Computed properties of B4N3P (P3m1)

B4N3P was derived from Al4N3P (P3m1; itself made from AlN by substitution) by replacing Al by B.

How was it computed?
We optimised the atoms and lattice with plane-wave PBEsol in our DFT code, keeping the symmetry. For comparison we relaxed it with the machine-learned potential PET-OMat-S.

Computing times, on virtual CPUs of a shared Intel Xeon (Granite Rapids) server
Method | k-points | One run
PBEsol (our DFT code) | 15×15×4 | 66 s on 1 CPU
r2SCAN (our DFT code) | 15×15×4 | 37 s on 1 CPU
PET-OMat-S | n/a | under 1 s on 1 CPU
One run is the wall time to compute the 8-atom cell from scratch, at fixed geometry with those k-points, plus any analysis of its bands, orbitals and charges, which differs between methods.

The density of states is a broadened average over interpolated bands, and can be 20% or more from the value at the Fermi level itself. The formation energy's elemental references include orthorhombic P.

Where are the atoms?
The crystal is trigonal (P3m1). Its primitive cell in extended XYZ format, in Å:
8
Lattice="1.3442 -2.3282 0 -2.6884 0 0 0 0 -9.1169" pbc="T T T"
N 0 -1.552 -5.327
N -1.344 -0.776 -7.42
N 0 -1.552 -0.387
B 0 -1.552 -6.905
B -1.344 -0.776 -4.827
B 0 -1.552 -1.945
B -1.344 -0.776 -8.995
P -1.344 -0.776 -2.851

What does the calculation predict?
Property | PBEsol | PET-OMat-S
Formation energy (eV/atom) | −0.697 | −0.650
Volume per atom (Å³) | 7.13 | 7.19
Bulk modulus (GPa) | 260 | 259
Density of states at E_F (states/eV per atom) | 0.08 | n/a
Shear modulus (GPa) | 237 | 100
Highest phonon at Γ (cm⁻¹) | 1120 | 1105

It has no band gap in PBEsol, and the states at the Fermi level are mainly B p and P p. Local-orbital LDA in the program SIESTA disagrees on the formation energy, giving −1.080 eV/atom.

What is known of its stability?
At 0 K, PBEsol finds no imaginary vibration at the zone centre.